Relaxed structures: ZnSiAsBi

Films of ZnSiAsBi with (11-20) faces were cut to different thicknesses. Each has the bulk's composition, and bare surfaces. Indices refer to the conventional cell of the ordered crystal (R3m). The in-plane lattice was held at the bulk's, and all atoms relaxed.

The (11-20) surface of ZnSiAsBi (R3m), 4.2 Å film, relaxed in PBEsol (VASP):
8
Lattice="7.2389 0 0 -2.3942 6.8015 0 0 0 15.0816" pbc="T T F"
As 3.43 0.178 6.181
Bi 5.889 3.494 6.307
Si -0.782 5.962 7.132
Zn 3.561 2.269 7.38
Zn 2.363 5.67 7.701
Si 0.415 2.561 7.95
Bi 7.086 0.093 8.775
As 2.233 3.579 8.901

The (11-20) surface of ZnSiAsBi (R3m), 6.2 Å film, relaxed in PBEsol (VASP):
12
Lattice="7.2389 0 0 -2.3942 6.8015 0 0 0 17.1632" pbc="T T F"
As 3.673 0.002 6.277
Bi -1.221 3.486 6.339
Zn 3.559 2.249 7.09
Si -0.575 5.864 7.339
Bi 6.892 0.126 8.582
Si -0.003 2.776 8.582
As 2.224 3.584 8.582
Zn 1.829 6.019 8.582
Si -0.575 5.864 9.824
Zn 3.559 2.249 10.073
Bi -1.221 3.486 10.824
As 3.673 0.002 10.886

The (11-20) surface of ZnSiAsBi (R3m), 8.3 Å film, relaxed in PBEsol (VASP):
16
Lattice="7.2389 0 0 -2.3942 6.8015 0 0 0 19.2448" pbc="T T F"
As 3.627 0.018 6.221
Bi -1.089 3.354 6.244
Si -0.713 5.896 6.926
Zn 3.722 2.295 7.113
Si 0.162 2.728 8.527
Zn 1.84 5.931 8.478
Bi 7.051 0.038 8.575
As 2.357 3.545 8.655
As 3.554 0.144 10.589
Bi 5.854 3.439 10.67
Si -1.035 6.129 10.717
Zn 3.037 2.53 10.767
Zn 2.525 5.696 12.132
Si 0.484 2.495 12.319
As 2.43 3.419 13.024
Bi -2.286 6.755 13.001
